Relaxed structures: GaAl2B2Sb5

A uniaxial stress strained GaAl2B2Sb5 along [0001]. Positive strain is tensile. Indices refer to the conventional cell of the ordered crystal (R3m). The atoms and the rest of the lattice relaxed, so that the only stress is the imposed one.

GaAl2B2Sb5 (R3m), relaxed in AM05 (VASP):
{"group": "R3m", "cell": {"a": 4.084, "c": 50.907}, "sites": [["Al", "3a", 0, 0, 0.0062], ["Al", "3a", 0, 0, 0.5999], ["B", "3a", 0, 0, 0.4053], ["B", "3a", 0, 0, 0.7964], ["Ga", "3a", 0, 0, 0.1944], ["Sb", "3a", 0, 0, 0.0588], ["Sb", "3a", 0, 0, 0.2458], ["Sb", "3a", 0, 0, 0.45], ["Sb", "3a", 0, 0, 0.652], ["Sb", "3a", 0, 0, 0.8412]]}

GaAl2B2Sb5 (R3m), relaxed in vdW-DF2 (VASP):
{"group": "R3m", "cell": {"a": 4.252, "c": 52.31}, "sites": [["Al", "3a", 0, 0, 0.4], ["Al", "3a", 0, 0, 0.9946], ["B", "3a", 0, 0, 0.2035], ["B", "3a", 0, 0, 0.5949], ["Ga", "3a", 0, 0, 0.8052], ["Sb", "3a", 0, 0, 0.1587], ["Sb", "3a", 0, 0, 0.3476], ["Sb", "3a", 0, 0, 0.5505], ["Sb", "3a", 0, 0, 0.7529], ["Sb", "3a", 0, 0, 0.942]]}

GaAl2B2Sb5 (R3m), relaxed in r2SCAN0 (our DFT code):
{"group": "R3m", "cell": {"a": 4.068, "c": 50.695}, "sites": [["Al", "3a", 0, 0, 0.4003], ["Al", "3a", 0, 0, 0.9944], ["B", "3a", 0, 0, 0.203], ["B", "3a", 0, 0, 0.5946], ["Ga", "3a", 0, 0, 0.8054], ["Sb", "3a", 0, 0, 0.1582], ["Sb", "3a", 0, 0, 0.3483], ["Sb", "3a", 0, 0, 0.55], ["Sb", "3a", 0, 0, 0.7539], ["Sb", "3a", 0, 0, 0.9418]]}

GaAl2B2Sb5 (R3m), -0.5% uniaxial strain along [0001], relaxed in r2SCAN (our DFT code):
{"group": "R3m", "cell": {"a": 4.106, "c": 50.617}, "sites": [["Al", "3a", 0, 0, 0.4003], ["Al", "3a", 0, 0, 0.9944], ["B", "3a", 0, 0, 0.2034], ["B", "3a", 0, 0, 0.5948], ["Ga", "3a", 0, 0, 0.8054], ["Sb", "3a", 0, 0, 0.1583], ["Sb", "3a", 0, 0, 0.348], ["Sb", "3a", 0, 0, 0.55], ["Sb", "3a", 0, 0, 0.7538], ["Sb", "3a", 0, 0, 0.9417]]}

GaAl2B2Sb5 (R3m), -0.5% uniaxial strain along [0001], relaxed in PBEsol (our DFT code):
{"group": "R3m", "cell": {"a": 4.078, "c": 50.517}, "sites": [["Al", "3a", 0, 0, 0.4001], ["Al", "3a", 0, 0, 0.9939], ["B", "3a", 0, 0, 0.2036], ["B", "3a", 0, 0, 0.5948], ["Ga", "3a", 0, 0, 0.8055], ["Sb", "3a", 0, 0, 0.1587], ["Sb", "3a", 0, 0, 0.348], ["Sb", "3a", 0, 0, 0.55], ["Sb", "3a", 0, 0, 0.7541], ["Sb", "3a", 0, 0, 0.9413]]}

GaAl2B2Sb5 (R3m), -0.5% uniaxial strain along [0001], relaxed in AM05 (VASP):
{"group": "R3m", "cell": {"a": 4.088, "c": 50.649}, "sites": [["Al", "3a", 0, 0, 0.4001], ["Al", "3a", 0, 0, 0.9939], ["B", "3a", 0, 0, 0.2036], ["B", "3a", 0, 0, 0.5948], ["Ga", "3a", 0, 0, 0.8056], ["Sb", "3a", 0, 0, 0.1587], ["Sb", "3a", 0, 0, 0.348], ["Sb", "3a", 0, 0, 0.55], ["Sb", "3a", 0, 0, 0.7541], ["Sb", "3a", 0, 0, 0.9412]]}

GaAl2B2Sb5 (R3m), -0.5% uniaxial strain along [0001], relaxed in r2SCAN0 (our DFT code):
{"group": "R3m", "cell": {"a": 4.072, "c": 50.459}, "sites": [["Al", "3a", 0, 0, 0.4004], ["Al", "3a", 0, 0, 0.9945], ["B", "3a", 0, 0, 0.2031], ["B", "3a", 0, 0, 0.5947], ["Ga", "3a", 0, 0, 0.8054], ["Sb", "3a", 0, 0, 0.1581], ["Sb", "3a", 0, 0, 0.3482], ["Sb", "3a", 0, 0, 0.55], ["Sb", "3a", 0, 0, 0.7539], ["Sb", "3a", 0, 0, 0.9419]]}

GaAl2B2Sb5 (R3m), -1% uniaxial strain along [0001], relaxed in r2SCAN (our DFT code):
{"group": "R3m", "cell": {"a": 4.11, "c": 50.363}, "sites": [["Al", "3a", 0, 0, 0.4003], ["Al", "3a", 0, 0, 0.9944], ["B", "3a", 0, 0, 0.2034], ["B", "3a", 0, 0, 0.5949], ["Ga", "3a", 0, 0, 0.8054], ["Sb", "3a", 0, 0, 0.1582], ["Sb", "3a", 0, 0, 0.348], ["Sb", "3a", 0, 0, 0.55], ["Sb", "3a", 0, 0, 0.7537], ["Sb", "3a", 0, 0, 0.9417]]}

GaAl2B2Sb5 (R3m), -1% uniaxial strain along [0001], relaxed in PBEsol (our DFT code):
{"group": "R3m", "cell": {"a": 4.083, "c": 50.264}, "sites": [["Al", "3a", 0, 0, 0.006], ["Al", "3a", 0, 0, 0.5998], ["B", "3a", 0, 0, 0.4051], ["B", "3a", 0, 0, 0.7963], ["Ga", "3a", 0, 0, 0.1944], ["Sb", "3a", 0, 0, 0.0587], ["Sb", "3a", 0, 0, 0.246], ["Sb", "3a", 0, 0, 0.45], ["Sb", "3a", 0, 0, 0.6521], ["Sb", "3a", 0, 0, 0.8414]]}

GaAl2B2Sb5 (R3m), -1% uniaxial strain along [0001], relaxed in AM05 (VASP):
{"group": "R3m", "cell": {"a": 4.093, "c": 50.395}, "sites": [["Al", "3a", 0, 0, 0.4002], ["Al", "3a", 0, 0, 0.994], ["B", "3a", 0, 0, 0.2037], ["B", "3a", 0, 0, 0.5949], ["Ga", "3a", 0, 0, 0.8056], ["Sb", "3a", 0, 0, 0.1586], ["Sb", "3a", 0, 0, 0.3479], ["Sb", "3a", 0, 0, 0.55], ["Sb", "3a", 0, 0, 0.754], ["Sb", "3a", 0, 0, 0.9412]]}

GaAl2B2Sb5 (R3m), -1% uniaxial strain along [0001], relaxed in r2SCAN0 (our DFT code):
{"group": "R3m", "cell": {"a": 4.076, "c": 50.205}, "sites": [["Al", "3a", 0, 0, 0.4004], ["Al", "3a", 0, 0, 0.9946], ["B", "3a", 0, 0, 0.2031], ["B", "3a", 0, 0, 0.5948], ["Ga", "3a", 0, 0, 0.8054], ["Sb", "3a", 0, 0, 0.158], ["Sb", "3a", 0, 0, 0.3482], ["Sb", "3a", 0, 0, 0.55], ["Sb", "3a", 0, 0, 0.7538], ["Sb", "3a", 0, 0, 0.9419]]}

GaAl2B2Sb5 (R3m), -1.5% uniaxial strain along [0001], relaxed in r2SCAN (our DFT code):
{"group": "R3m", "cell": {"a": 4.115, "c": 50.108}, "sites": [["Al", "3a", 0, 0, 0.0055], ["Al", "3a", 0, 0, 0.5997], ["B", "3a", 0, 0, 0.405], ["B", "3a", 0, 0, 0.7966], ["Ga", "3a", 0, 0, 0.1945], ["Sb", "3a", 0, 0, 0.0583], ["Sb", "3a", 0, 0, 0.2464], ["Sb", "3a", 0, 0, 0.4501], ["Sb", "3a", 0, 0, 0.6521], ["Sb", "3a", 0, 0, 0.8419]]}

GaAl2B2Sb5 (R3m), -1.5% uniaxial strain along [0001], relaxed in PBEsol (our DFT code):
{"group": "R3m", "cell": {"a": 4.088, "c": 50.01}, "sites": [["Al", "3a", 0, 0, 0.4002], ["Al", "3a", 0, 0, 0.9941], ["B", "3a", 0, 0, 0.2037], ["B", "3a", 0, 0, 0.595], ["Ga", "3a", 0, 0, 0.8056], ["Sb", "3a", 0, 0, 0.1585], ["Sb", "3a", 0, 0, 0.3478], ["Sb", "3a", 0, 0, 0.55], ["Sb", "3a", 0, 0, 0.7539], ["Sb", "3a", 0, 0, 0.9412]]}

GaAl2B2Sb5 (R3m), -1.5% uniaxial strain along [0001], relaxed in AM05 (VASP):
{"group": "R3m", "cell": {"a": 4.098, "c": 50.14}, "sites": [["Al", "3a", 0, 0, 0.0059], ["Al", "3a", 0, 0, 0.5998], ["B", "3a", 0, 0, 0.4051], ["B", "3a", 0, 0, 0.7963], ["Ga", "3a", 0, 0, 0.1943], ["Sb", "3a", 0, 0, 0.0588], ["Sb", "3a", 0, 0, 0.2461], ["Sb", "3a", 0, 0, 0.4501], ["Sb", "3a", 0, 0, 0.6521], ["Sb", "3a", 0, 0, 0.8415]]}

GaAl2B2Sb5 (R3m), -1.5% uniaxial strain along [0001], relaxed in vdW-DF2 (VASP):
{"group": "R3m", "cell": {"a": 4.264, "c": 51.526}, "sites": [["Al", "3a", 0, 0, 0.4001], ["Al", "3a", 0, 0, 0.9948], ["B", "3a", 0, 0, 0.2035], ["B", "3a", 0, 0, 0.5952], ["Ga", "3a", 0, 0, 0.8053], ["Sb", "3a", 0, 0, 0.1584], ["Sb", "3a", 0, 0, 0.3475], ["Sb", "3a", 0, 0, 0.5504], ["Sb", "3a", 0, 0, 0.7527], ["Sb", "3a", 0, 0, 0.942]]}

GaAl2B2Sb5 (R3m), -1.5% uniaxial strain along [0001], relaxed in r2SCAN0 (our DFT code):
{"group": "R3m", "cell": {"a": 4.08, "c": 49.952}, "sites": [["Al", "3a", 0, 0, 0.4005], ["Al", "3a", 0, 0, 0.9947], ["B", "3a", 0, 0, 0.2031], ["B", "3a", 0, 0, 0.5949], ["Ga", "3a", 0, 0, 0.8054], ["Sb", "3a", 0, 0, 0.1579], ["Sb", "3a", 0, 0, 0.3481], ["Sb", "3a", 0, 0, 0.55], ["Sb", "3a", 0, 0, 0.7537], ["Sb", "3a", 0, 0, 0.9419]]}

GaAl2B2Sb5 (R3m), -1.5% uniaxial strain along [0001], other dimensions held, relaxed in r2SCAN (our DFT code):
{"group": "R3m", "cell": {"a": 4.102, "c": 50.108}, "sites": [["Al", "3a", 0, 0, 0.4003], ["Al", "3a", 0, 0, 0.9944], ["B", "3a", 0, 0, 0.2034], ["B", "3a", 0, 0, 0.595], ["Ga", "3a", 0, 0, 0.8054], ["Sb", "3a", 0, 0, 0.1582], ["Sb", "3a", 0, 0, 0.3479], ["Sb", "3a", 0, 0, 0.55], ["Sb", "3a", 0, 0, 0.7537], ["Sb", "3a", 0, 0, 0.9417]]}

GaAl2B2Sb5 (R3m), -1.5% uniaxial strain along [0001], other dimensions held, relaxed in PBEsol (our DFT code):
{"group": "R3m", "cell": {"a": 4.073, "c": 50.01}, "sites": [["Al", "3a", 0, 0, 0.006], ["Al", "3a", 0, 0, 0.5999], ["B", "3a", 0, 0, 0.4051], ["B", "3a", 0, 0, 0.7963], ["Ga", "3a", 0, 0, 0.1944], ["Sb", "3a", 0, 0, 0.0588], ["Sb", "3a", 0, 0, 0.2461], ["Sb", "3a", 0, 0, 0.45], ["Sb", "3a", 0, 0, 0.6521], ["Sb", "3a", 0, 0, 0.8414]]}

GaAl2B2Sb5 (R3m), -1.5% uniaxial strain along [0001], other dimensions held, relaxed in AM05 (VASP):
{"group": "R3m", "cell": {"a": 4.084, "c": 50.14}, "sites": [["Al", "3a", 0, 0, 0.4002], ["Al", "3a", 0, 0, 0.994], ["B", "3a", 0, 0, 0.2037], ["B", "3a", 0, 0, 0.5949], ["Ga", "3a", 0, 0, 0.8056], ["Sb", "3a", 0, 0, 0.1585], ["Sb", "3a", 0, 0, 0.3479], ["Sb", "3a", 0, 0, 0.5499], ["Sb", "3a", 0, 0, 0.754], ["Sb", "3a", 0, 0, 0.9412]]}

GaAl2B2Sb5 (R3m), -1.5% uniaxial strain along [0001], other dimensions held, relaxed in r2SCAN0 (our DFT code):
{"group": "R3m", "cell": {"a": 4.068, "c": 49.952}, "sites": [["Al", "3a", 0, 0, 0.4004], ["Al", "3a", 0, 0, 0.9946], ["B", "3a", 0, 0, 0.2031], ["B", "3a", 0, 0, 0.5949], ["Ga", "3a", 0, 0, 0.8054], ["Sb", "3a", 0, 0, 0.1579], ["Sb", "3a", 0, 0, 0.3481], ["Sb", "3a", 0, 0, 0.55], ["Sb", "3a", 0, 0, 0.7537], ["Sb", "3a", 0, 0, 0.9419]]}
